Relaxed structures: Y4Al2O9

In Y4Al2O9, a fraction x of the Al atoms was replaced by Sc. Every composition used one cell of 60 atoms with 8 of these sites, and the atoms and the lattice relaxed.

Y4Al2O9 (P21/c), relaxed in PBEsol (our DFT code):
{"group": "P2_1/c", "cell": {"a": 7.33, "b": 10.43, "c": 11.102, "beta": 108.44}, "sites": [["Al", "4e", 0.2155, 0.6794, 0.6271], ["Al", "4e", 0.3455, 0.1772, 0.887], ["O", "4e", 0.0718, 0.7347, 0.4791], ["O", "4e", 0.0782, 0.0065, 0.3937], ["O", "4e", 0.2107, 0.2367, 0.2525], ["O", "4e", 0.212, 0.5155, 0.6534], ["O", "4e", 0.2312, 0.7388, 0.2693], ["O", "4e", 0.3032, 0.0174, 0.8373], ["O", "4e", 0.3634, 0.2314, 0.0397], ["O", "4e", 0.4327, 0.7409, 0.6152], ["O", "4e", 0.436, 0.0075, 0.6076], ["Y", "4e", 0.0226, 0.5961, 0.3056], ["Y", "4e", 0.1629, 0.1202, 0.5857], ["Y", "4e", 0.3394, 0.6267, 0.9379], ["Y", "4e", 0.4768, 0.1109, 0.216]]}

Y4Al2O9 (P21/c), relaxed in LDA (CP2K):
{"group": "P2_1/c", "cell": {"a": 7.259, "b": 10.328, "c": 10.961, "beta": 108.51}, "sites": [["Al", "4e", 0.2145, 0.6806, 0.6265], ["Al", "4e", 0.3449, 0.1788, 0.8871], ["O", "4e", 0.0723, 0.7362, 0.4779], ["O", "4e", 0.0788, 0.0071, 0.3937], ["O", "4e", 0.2116, 0.5168, 0.6522], ["O", "4e", 0.2122, 0.234, 0.2524], ["O", "4e", 0.2316, 0.7371, 0.2691], ["O", "4e", 0.301, 0.0203, "5/6"], ["O", "4e", 0.364, 0.2326, 0.0402], ["O", "4e", 0.4324, 0.7413, 0.6149], ["O", "4e", 0.4366, 0.0072, 0.6075], ["Y", "4e", 0.0231, 0.5949, 0.3066], ["Y", "4e", 0.1642, 0.1189, 0.5881], ["Y", "4e", 0.3388, 0.6269, 0.9372], ["Y", "4e", 0.4765, 0.1108, 0.2162]]}

Y16Sc3Al5O36 (P1), relaxed in r2SCAN (our DFT code):
60
Lattice="7.3319 0.0027 0.0012 0.0037 10.6038 0.0249 -3.5175 0.0239 10.808" pbc="T T T"
O 2.502 2.461 0.406
O 6.616 2.627 0.422
Y 4.624 3.957 0.647
Y 0.896 4.066 0.957
O 2.823 5.249 1.22
O 6.402 5.435 1.156
Al 4.428 8.766 1.232
O 2.812 8.06 1.267
Sc 1.006 8.788 1.362
O 0.943 0.083 1.624
O 4.543 10.436 1.813
Y 6.434 1.165 2.238
Y 2.703 1.27 2.355
O 4.741 2.63 2.535
O 4.965 7.875 2.647
O 0.655 2.63 2.788
Y 2.839 6.518 3.104
O 0.824 7.822 3.058
Y -0.903 6.349 3.276
O 1.039 5.165 3.737
O 4.577 5.182 3.809
Al 4.411 3.472 4.057
O 2.786 2.82 4.194
Al 1.161 3.492 4.229
O 2.714 10.568 4.227
O -0.811 0.123 4.268
Y 4.671 9.377 4.422
Y 0.933 9.258 4.812
O 3.124 7.754 5.007
O -1.106 7.92 5.043
O 4.976 2.828 5.582
O 0.748 2.856 5.816
Y 2.835 1.364 5.998
Y -0.882 1.304 6.288
O 4.627 10.538 6.547
O 1.05 0.089 6.607
Al 2.684 7.161 6.603
O 1.079 7.892 6.656
Sc -0.713 7.139 6.764
O -0.752 5.24 7.004
O 2.768 5.481 7.116
Y 4.703 4.212 7.51
O 3 2.773 7.747
Y 1.009 4.092 7.737
O 3.278 7.989 8.021
O -1.256 2.62 8.177
O -0.886 8.091 8.462
Y 1.084 9.404 8.514
Y -2.611 9.524 8.643
O -0.691 0.143 9.197
O 2.865 10.566 9.245
Sc 2.808 1.857 9.477
O 0.994 2.587 9.541
Al -0.61 1.846 9.614
O 0.988 5.381 9.628
O -2.571 5.179 9.656
Y 2.936 6.563 9.845
Y -0.805 6.685 10.231
O -2.83 8.004 10.435
O 1.366 8.186 10.447

Y16Sc3Al5O36 (P1), relaxed in LDA (CP2K):
60
Lattice="7.2062 0.0041 -0.0037 0.0058 10.4492 0.0215 -3.4643 0.0198 10.6354" pbc="T T T"
O 2.463 2.445 0.416
O 6.515 2.61 0.446
Y 4.553 3.904 0.643
Y 0.888 4.032 0.987
O 6.285 5.371 1.122
O 2.791 5.183 1.195
O 2.739 7.942 1.226
Al 4.347 8.635 1.192
Sc 0.949 8.65 1.319
O 0.931 0.084 1.57
O 4.47 10.273 1.831
Y 6.327 1.141 2.197
Y 2.653 1.262 2.33
O 4.659 2.581 2.489
O 4.848 7.734 2.599
O 0.66 2.56 2.742
Y 2.796 6.443 3.027
O 0.81 7.693 3.002
Y -0.892 6.251 3.223
O 1.022 5.07 3.601
O 4.493 5.119 3.762
Al 4.351 3.42 4.005
O 2.744 2.757 4.138
O -0.792 0.128 4.209
Al 1.133 3.432 4.171
O 2.659 10.415 4.157
Y 4.585 9.261 4.311
Y 0.915 9.122 4.719
O 3.061 7.658 4.907
O -1.091 7.819 4.924
O 4.891 2.767 5.523
O 0.74 2.791 5.742
Y 2.788 1.342 5.91
Y -0.861 1.256 6.225
O 4.538 10.373 6.434
O 1.042 0.076 6.496
Al 2.626 7.06 6.484
O 1.031 7.779 6.525
Sc -0.741 7.04 6.635
O -0.733 5.158 6.843
O 2.724 5.412 7.064
Y 4.626 4.16 7.384
O 2.955 2.739 7.629
Y 0.969 4.005 7.634
O 3.163 7.914 7.895
O -1.172 2.635 8.033
O -0.88 7.981 8.32
Y 1.074 9.245 8.352
Y -2.576 9.389 8.505
O -0.694 0.155 8.983
O 2.804 10.403 9.133
Sc 2.796 1.835 9.345
O 1.004 2.55 9.42
Al -0.596 1.827 9.47
O -2.518 5.091 9.503
O 0.95 5.289 9.469
Y 2.873 6.438 9.641
Y -0.801 6.582 10.053
O -2.793 7.864 10.232
O 1.328 8.038 10.254

Y4ScAlO9 (P21/c), relaxed in r2SCAN (our DFT code):
{"group": "P2_1/c", "cell": {"a": 7.319, "b": 10.65, "c": 11.438, "beta": 107.91}, "sites": [["Al", "4e", 0.3426, 0.1707, 0.8909], ["O", "4e", 0.0768, 0.7471, 0.465], ["O", "4e", 0.0777, 0.0128, 0.3949], ["O", "4e", 0.1982, 0.2474, 0.7592], ["O", "4e", 0.2013, 0.0091, 0.1471], ["O", "4e", 0.2522, 0.7418, 0.2804], ["O", "4e", 0.3098, 0.012, 0.8455], ["O", "4e", 0.3536, 0.2312, 0.0368], ["O", "4e", 0.4402, 0.0049, 0.612], ["O", "4e", 0.4414, 0.7404, 0.6148], ["Sc", "4e", 0.2, 0.6694, 0.6232], ["Y", "4e", 0.0248, 0.6068, 0.2972], ["Y", "4e", 0.1637, 0.117, 0.5889], ["Y", "4e", 0.344, 0.628, 0.9454], ["Y", "4e", 0.4761, 0.1182, 0.2157]]}

Y4Sc2O9 (P21/c), relaxed in PBEsol (our DFT code):
{"group": "P2_1/c", "cell": {"a": 7.194, "b": 10.753, "c": 11.387, "beta": 105.91}, "sites": [["O", "4e", 0.0656, 0.7463, 0.4649], ["O", "4e", 0.0832, 0.0179, 0.3938], ["O", "4e", 0.1951, 0.224, 0.7675], ["O", "4e", 0.211, 0.0316, 0.1377], ["O", "4e", 0.2346, 0.7355, 0.7641], ["O", "4e", 0.3114, 0.5298, 0.3581], ["O", "4e", 0.3813, 0.2445, 0.5659], ["O", "4e", 0.4346, 0.5077, 0.1099], ["O", "4e", 0.4365, 0.7308, 0.6017], ["Sc", "4e", 0.2002, 0.6489, 0.6094], ["Sc", "4e", 0.3355, 0.1445, 0.9186], ["Y", "4e", 0.0141, 0.625, 0.2881], ["Y", "4e", 0.1615, 0.1084, 0.5896], ["Y", "4e", 0.3491, 0.6286, 0.9406], ["Y", "4e", 0.4889, 0.1393, 0.2322]]}

Y4Sc2O9 (P21/c), relaxed in r2SCAN (our DFT code):
{"group": "P2_1/c", "cell": {"a": 7.25, "b": 10.816, "c": 11.469, "beta": 106.0}, "sites": [["O", "4e", 0.0654, 0.7455, 0.4655], ["O", "4e", 0.0823, 0.0176, 0.3936], ["O", "4e", 0.195, 0.2246, 0.7671], ["O", "4e", 0.2111, 0.0298, 0.1397], ["O", "4e", 0.2347, 0.7359, 0.7646], ["O", "4e", 0.3116, 0.5288, 0.3583], ["O", "4e", 0.3807, 0.2454, 0.5653], ["O", "4e", 0.4342, 0.5074, 0.1098], ["O", "4e", 0.4362, 0.7309, 0.6023], ["Sc", "4e", 0.2007, 0.6498, 0.6103], ["Sc", "4e", 0.3363, 0.1453, 0.9174], ["Y", "4e", 0.0145, 0.6248, 0.2886], ["Y", "4e", 0.1612, 0.1093, 0.5889], ["Y", "4e", 0.349, 0.6284, 0.9404], ["Y", "4e", 0.4884, 0.1383, 0.2316]]}
